Relaxed structures: ScPtZn

One point defect at a time was put into ScPtZn: Zn vacancy; Sc-on-Zn antisite; C interstitial. The perfect cell has 27 atoms. Its lattice was held, and the atoms relaxed.

ScPtZn (P31m), relaxed in r2SCAN:
{"group": "P31m", "cell": {"a": 7.019, "c": 3.643}, "sites": [["Pt", "1a", 0, 0, 0.0001], ["Pt", "2b", "1/3", "2/3", 0.4996], ["Sc", "3c", 0, 0.4009, 0.0001], ["Zn", "3c", 0, 0.7396, 0.5002]]}

ScPtZn (P31m), relaxed in PBEsol:
{"group": "P31m", "cell": {"a": 7.019, "c": 3.564}, "sites": [["Pt", "1a", 0, 0, 0.9998], ["Pt", "2b", "1/3", "2/3", 0.5005], ["Sc", "3c", 0, 0.6004, 0], ["Zn", "3c", 0, 0.2635, 0.4998]]}

ScPtZn (P31m), relaxed in r2SCAN+D3(BJ):
{"group": "P31m", "cell": {"a": 6.992, "c": 3.604}, "sites": [["Pt", "1a", 0, 0, 0.9998], ["Pt", "2b", "1/3", "2/3", 0.5005], ["Sc", "3c", 0, 0.5993, 0.9999], ["Zn", "3c", 0, 0.2612, 0.4998]]}

A neutral Zn vacancy in ScPtZn (P31m), 27-atom cell, relaxed in r2SCAN:
26
Lattice="-7.0188 0 -3.6427 3.5094 6.0785 -3.6427 3.5094 -6.0785 -3.6427" pbc="T T T"
Pt 0.01 -0.018 -10.683
Zn -1.045 -1.709 -9.073
Zn 2.002 0.05 -9.073
Pt -0.021 0.036 -7.529
Sc 1.377 -2.386 -7.364
Sc -2.895 -0.044 -7.33
Sc 1.486 2.485 -7.33
Sc -2.127 3.685 -7.261
Sc -2.12 -3.666 -7.202
Sc 4.235 0.003 -7.202
Zn -0.889 -1.52 -5.592
Zn 1.761 0.01 -5.592
Zn -0.879 1.522 -5.572
Pt 0.107 -3.993 -5.475
Pt 3.405 -2.089 -5.475
Pt -3.487 1.97 -5.469
Pt 0.037 4.004 -5.469
Zn 2.657 -4.601 -5.38
Pt -3.532 -1.985 -5.444
Zn -5.279 0.029 -5.368
Pt 3.485 2.066 -5.444
Zn 2.614 4.586 -5.368
Sc -2.792 -0.022 -3.661
Pt 0.016 -0.027 -3.663
Sc 1.415 2.407 -3.661
Sc 1.385 -2.399 -3.597

A neutral Zn vacancy in ScPtZn (P31m), 27-atom cell, relaxed in PBEsol:
26
Lattice="-7.0192 0 -3.564 3.5096 6.0788 -3.564 3.5096 -6.0788 -3.564" pbc="T T T"
Pt -0.004 0.007 -10.396
Zn -1.06 -1.744 -8.857
Zn 2.041 0.046 -8.857
Pt -0.056 0.096 -7.421
Sc 1.372 -2.376 -7.217
Sc -2.91 -0.047 -7.162
Sc 1.496 2.497 -7.162
Sc -2.13 3.689 -7.077
Sc -2.153 -3.684 -7.044
Sc 4.267 0.023 -7.044
Zn -0.896 -1.528 -5.516
Zn 1.771 0.011 -5.516
Pt 0.103 -3.988 -5.383
Pt 3.402 -2.083 -5.383
Zn -0.893 1.547 -5.449
Zn 2.654 -4.598 -5.279
Pt -3.537 -1.996 -5.312
Pt -3.503 1.959 -5.331
Pt 3.498 2.065 -5.312
Pt 0.055 4.014 -5.331
Zn -5.284 0.011 -5.231
Zn 2.633 4.581 -5.231
Sc -2.77 -0.031 -3.58
Pt 0.027 -0.047 -3.607
Sc 1.411 2.383 -3.58
Sc 1.394 -2.414 -3.534

A neutral Zn vacancy in ScPtZn (P31m), 27-atom cell, relaxed in r2SCAN+D3(BJ):
26
Lattice="-6.9917 0 -3.6041 3.4959 6.055 -3.6041 3.4959 -6.055 -3.6041" pbc="T T T"
Pt 0.004 -0.007 -10.538
Zn -1.06 -1.718 -8.969
Zn 2.017 0.059 -8.969
Pt -0.041 0.071 -7.486
Sc 1.362 -2.359 -7.302
Sc -2.902 -0.055 -7.248
Sc 1.498 2.486 -7.248
Sc -2.12 3.673 -7.169
Sc -2.123 -3.658 -7.122
Sc 4.229 0.01 -7.122
Zn -0.889 -1.509 -5.558
Zn 1.752 0.015 -5.558
Zn -0.878 1.52 -5.516
Pt 0.12 -3.968 -5.433
Pt 3.377 -2.088 -5.433
Pt -3.526 -1.996 -5.374
Pt -3.477 1.957 -5.403
Pt 3.491 2.055 -5.374
Pt 0.044 3.99 -5.403
Zn 2.652 -4.593 -5.325
Zn -5.263 0.021 -5.297
Zn 2.613 4.568 -5.297
Sc 1.383 -2.396 -3.559
Sc -2.775 -0.03 -3.623
Pt 0.023 -0.04 -3.633
Sc 1.413 2.388 -3.623

A neutral Sc-on-Zn antisite in ScPtZn (P31m), 27-atom cell, relaxed in r2SCAN:
27
Lattice="-7.0188 0 -3.6427 3.5094 6.0785 -3.6427 3.5094 -6.0785 -3.6427" pbc="T T T"
Zn -0.891 -1.525 -9.163
Zn 1.766 0.009 -9.163
Sc -0.806 1.396 -9.112
Sc -1.95 -3.566 -7.371
Sc 4.063 -0.095 -7.371
Sc 1.393 -2.413 -7.315
Sc -2.175 3.767 -7.285
Sc -2.85 -0.116 -7.213
Pt 0.034 -0.059 -7.167
Sc 1.526 2.411 -7.213
Zn 2.535 -4.391 -5.475
Pt -0.03 -4.041 -5.463
Pt 3.514 -1.995 -5.463
Zn -5.103 0.031 -5.5
Pt -3.449 2.058 -5.529
Pt -0.057 4.016 -5.529
Zn 2.524 4.435 -5.5
Pt -3.542 -2.115 -5.404
Zn -0.964 -1.599 -5.364
Zn 1.867 0.035 -5.364
Zn -0.906 1.569 -5.446
Pt 3.602 2.01 -5.404
Sc 1.351 -2.34 -3.656
Sc -2.838 -0.003 -3.608
Pt -0.017 0.029 -3.58
Sc 1.422 2.456 -3.608
Pt -0.02 0.035 -0.192

A neutral Sc-on-Zn antisite in ScPtZn (P31m), 27-atom cell, relaxed in PBEsol:
27
Lattice="-7.0192 0 -3.564 3.5096 6.0788 -3.564 3.5096 -6.0788 -3.564" pbc="T T T"
Zn -0.888 -1.517 -8.964
Zn 1.757 0.01 -8.964
Sc -0.802 1.389 -8.914
Sc -1.959 -3.575 -7.212
Sc 1.384 -2.398 -7.154
Sc 4.075 -0.091 -7.212
Sc -2.181 3.778 -7.138
Sc -2.825 -0.12 -7.046
Pt 0.035 -0.061 -6.969
Sc 1.516 2.386 -7.046
Zn 2.521 -4.367 -5.375
Zn -5.076 0.029 -5.399
Pt -3.462 2.071 -5.418
Pt -0.062 4.034 -5.418
Zn 2.513 4.411 -5.399
Pt -0.034 -4.053 -5.342
Pt -3.542 -2.125 -5.283
Pt 3.527 -1.997 -5.342
Zn -0.93 1.611 -5.321
Pt 3.611 2.005 -5.283
Zn -0.979 -1.634 -5.227
Zn 1.904 0.031 -5.227
Sc 1.353 -2.343 -3.573
Sc -2.834 0.006 -3.535
Pt -0.018 0.032 -3.512
Sc 1.412 2.457 -3.535
Pt -0.018 0.031 -0.224

A neutral Sc-on-Zn antisite in ScPtZn (P31m), 27-atom cell, relaxed in r2SCAN+D3(BJ):
27
Lattice="-6.9917 0 -3.6041 3.4959 6.055 -3.6041 3.4959 -6.055 -3.6041" pbc="T T T"
Zn -0.885 -1.516 -9.07
Zn 1.755 0.008 -9.07
Sc -0.8 1.386 -9.019
Sc -1.943 -3.55 -7.294
Sc 4.046 -0.093 -7.294
Sc 1.384 -2.398 -7.234
Sc -2.17 3.758 -7.216
Sc -2.83 -0.117 -7.134
Pt 0.035 -0.061 -7.077
Sc 1.517 2.392 -7.134
Pt -3.431 2.055 -5.473
Pt -0.064 3.999 -5.473
Zn 2.518 -4.361 -5.421
Pt -0.033 -4.027 -5.405
Pt 3.504 -1.985 -5.405
Zn -5.068 0.033 -5.447
Zn -0.906 1.569 -5.382
Zn 2.505 4.405 -5.447
Pt -3.527 -2.112 -5.346
Zn -0.964 -1.6 -5.297
Zn 1.867 0.035 -5.297
Pt 3.593 1.998 -5.346
Sc 1.346 -2.331 -3.615
Sc -2.828 -0.003 -3.569
Sc 1.416 2.448 -3.569
Pt -0.018 0.031 -3.536
Pt -0.02 0.034 -0.211

A neutral C interstitial in ScPtZn (P31m), 27-atom cell, relaxed in r2SCAN:
{"group": "R3", "cell": {"a": 12.157, "c": 10.928}, "sites": [["C", "3a", 0, 0, 0.3322], ["Pt", "3a", 0, 0, 0.1448], ["Pt", "3a", 0, 0, 0.518], ["Pt", "3a", 0, 0, 0.8234], ["Pt", "9b", 0.0001, 0.3342, 0.9951], ["Pt", "9b", 0.0012, 0.6651, 0.8283], ["Sc", "9b", 0.1957, 0.7342, 0.9952], ["Sc", "9b", 0.1979, 0.7348, 0.3321], ["Sc", "9b", 0.1985, 0.133, 0.9913], ["Zn", "9b", 0.0848, 0.5066, 0.4938], ["Zn", "9b", 0.0853, 0.5051, 0.8273], ["Zn", "9b", 0.0856, 0.5075, 0.1643]]}

A neutral C interstitial in ScPtZn (P31m), 27-atom cell, relaxed in PBEsol:
{"group": "R3", "cell": {"a": 12.158, "c": 10.692}, "sites": [["C", "3a", 0, 0, 0.0091], ["Pt", "3a", 0, 0, 0.1975], ["Pt", "3a", 0, 0, 0.5043], ["Pt", "3a", 0, 0, 0.8201], ["Pt", "9b", 0.0002, 0.3346, 0.6738], ["Pt", "9b", 0.0011, 0.665, 0.5071], ["Sc", "9b", 0.1967, 0.7354, 0.6737], ["Sc", "9b", 0.1982, 0.7364, 0.0112], ["Sc", "9b", 0.1992, 0.7342, 0.3363], ["Zn", "9b", 0.0863, 0.5087, 0.1729], ["Zn", "9b", 0.087, 0.5075, 0.5057], ["Zn", "9b", 0.0876, 0.5098, 0.8426]]}

A neutral C interstitial in ScPtZn (P31m), 27-atom cell, relaxed in r2SCAN+D3(BJ):
{"group": "R3", "cell": {"a": 12.11, "c": 10.812}, "sites": [["C", "3a", 0, 0, 0.0107], ["Pt", "3a", 0, 0, 0.198], ["Pt", "3a", 0, 0, 0.5022], ["Pt", "3a", 0, 0, 0.8219], ["Pt", "9b", 0.0003, 0.3344, 0.6737], ["Pt", "9b", 0.0013, 0.665, 0.5069], ["Sc", "9b", 0.196, 0.7345, 0.6738], ["Sc", "9b", 0.1976, 0.7354, 0.0109], ["Sc", "9b", 0.1995, 0.1334, 0.6695], ["Zn", "9b", 0.0851, 0.5072, 0.1724], ["Zn", "9b", 0.086, 0.5058, 0.5058], ["Zn", "9b", 0.0863, 0.5083, 0.8428]]}
